Relaxed structures: CaLa3Te4

One point defect at a time was put into CaLa3Te4: Ca vacancy; Te vacancy (next to 1 Ca and 5 La); Ca interstitial. The perfect cell has 32 atoms. Its lattice was held, and the atoms relaxed.

A neutral Ca vacancy in CaLa3Te4 (Cmmm), 32-atom cell, relaxed in r2SCAN:
{"group": "Immm", "cell": {"a": 9.174, "b": 12.929, "c": 18.222}, "sites": [["Ca", "2c", 0, 0, 0.5], ["Ca", "4i", 0, 0, 0.2469], ["La", "2b", 0, 0.5, 0.5], ["La", "2d", 0, 0.5, 0], ["La", "4j", 0, 0.5, 0.2474], ["La", "16o", 0.2469, 0.2491, 0.1245], ["Te", "4g", 0, 0.2451, 0], ["Te", "4h", 0, 0.2466, 0.5], ["Te", "8l", 0, 0.246, 0.2511], ["Te", "8m", 0.2408, 0, 0.3755], ["Te", "8m", 0.2472, 0, 0.1257]]}

A neutral Ca vacancy in CaLa3Te4 (Cmmm), 32-atom cell, relaxed in PBEsol:
{"group": "Immm", "cell": {"a": 9.031, "b": 12.727, "c": 17.933}, "sites": [["Ca", "2c", 0, 0, 0.5], ["Ca", "4i", 0, 0, 0.2474], ["La", "2b", 0, 0.5, 0.5], ["La", "2d", 0, 0.5, 0], ["La", "4j", 0, 0.5, 0.2491], ["La", "16o", 0.2476, 0.2491, 0.1246], ["Te", "4g", 0, 0.2434, 0], ["Te", "4h", 0, 0.2464, 0.5], ["Te", "8l", 0, 0.2462, 0.2509], ["Te", "8m", 0.2417, 0, 0.3752], ["Te", "8m", 0.244, 0, 0.1241]]}

A neutral Te vacancy (next to 1 Ca and 5 La) in CaLa3Te4 (Cmmm), 32-atom cell, relaxed in r2SCAN:
{"group": "Imm2", "cell": {"a": 9.174, "b": 18.222, "c": 12.929}, "sites": [["Ca", "2a", 0, 0, 0.999], ["Ca", "2b", 0, 0.5, 0.0003], ["Ca", "4d", 0, 0.2494, 0.9999], ["La", "2a", 0, 0, 0.5017], ["La", "2b", 0, 0.5, 0.4978], ["La", "4d", 0, 0.2488, 0.4997], ["La", "8e", 0.2491, 0.3769, 0.2496], ["La", "8e", 0.2496, 0.1271, 0.2509], ["Te", "2a", 0, 0, 0.2461], ["Te", "2a", 0, 0, 0.7545], ["Te", "2b", 0, 0.5, 0.752], ["Te", "4d", 0, 0.2467, 0.7539], ["Te", "4d", 0, 0.252, 0.2456], ["Te", "8e", 0.2413, 0.3753, 0.0004], ["Te", "8e", 0.2436, 0.125, 0.0003]]}

A neutral Te vacancy (next to 1 Ca and 5 La) in CaLa3Te4 (Cmmm), 32-atom cell, relaxed in PBEsol:
{"group": "Imm2", "cell": {"a": 9.031, "b": 17.933, "c": 12.727}, "sites": [["Ca", "2a", 0, 0, 0.9993], ["Ca", "2b", 0, 0.5, 0.0018], ["Ca", "4d", 0, 0.2494, 0.9999], ["La", "2a", 0, 0, 0.5018], ["La", "2b", 0, 0.5, 0.5015], ["La", "4d", 0, 0.2493, 0.4998], ["La", "8e", 0.2493, 0.3767, 0.2492], ["La", "8e", 0.2494, 0.373, 0.7502], ["Te", "2a", 0, 0, 0.2465], ["Te", "2a", 0, 0, 0.7546], ["Te", "2b", 0, 0.5, 0.7539], ["Te", "4d", 0, 0.2463, 0.7537], ["Te", "4d", 0, 0.2517, 0.2457], ["Te", "8e", 0.2418, 0.3751, 0], ["Te", "8e", 0.2436, 0.1248, 0.9997]]}

A neutral Ca interstitial in CaLa3Te4 (Cmmm), 32-atom cell, relaxed in r2SCAN:
{"group": "Imm2", "cell": {"a": 9.174, "b": 18.222, "c": 12.929}, "sites": [["Ca", "2b", 0, 0.5, 0.3766], ["Ca", "4d", 0, 0.1285, 0.0041], ["Ca", "4d", 0, 0.3778, 0.0022], ["La", "4c", 0.2114, 0, 0.7308], ["La", "4c", 0.2464, 0.5, 0.7441], ["La", "4d", 0, 0.1237, 0.5093], ["La", "4d", 0, 0.3574, 0.5214], ["La", "8e", 0.2429, 0.2541, 0.7438], ["Te", "4c", 0.2327, 0, 0.9968], ["Te", "4c", 0.2425, 0.5, 0.9909], ["Te", "4d", 0, 0.124, 0.2499], ["Te", "4d", 0, 0.1322, 0.7615], ["Te", "4d", 0, 0.371, 0.2452], ["Te", "4d", 0, 0.3781, 0.7638], ["Te", "8e", 0.2364, 0.2546, 0.9954]]}

A neutral Ca interstitial in CaLa3Te4 (Cmmm), 32-atom cell, relaxed in PBEsol:
{"group": "Imm2", "cell": {"a": 9.031, "b": 17.933, "c": 12.727}, "sites": [["Ca", "2a", 0, 0, 0.3795], ["Ca", "4d", 0, 0.1216, 0.0015], ["Ca", "4d", 0, 0.3706, 0.0034], ["La", "4c", 0.2154, 0.5, 0.7318], ["La", "4c", 0.2476, 0, 0.7443], ["La", "4d", 0, 0.1433, 0.5178], ["La", "4d", 0, 0.3764, 0.5061], ["La", "8e", 0.2475, 0.2464, 0.7469], ["Te", "4c", 0.2297, 0.5, 0.9968], ["Te", "4c", 0.2427, 0, 0.9906], ["Te", "4d", 0, 0.1229, 0.7619], ["Te", "4d", 0, 0.128, 0.2448], ["Te", "4d", 0, 0.3676, 0.7595], ["Te", "4d", 0, 0.3766, 0.2491], ["Te", "8e", 0.2359, 0.2447, 0.9977]]}
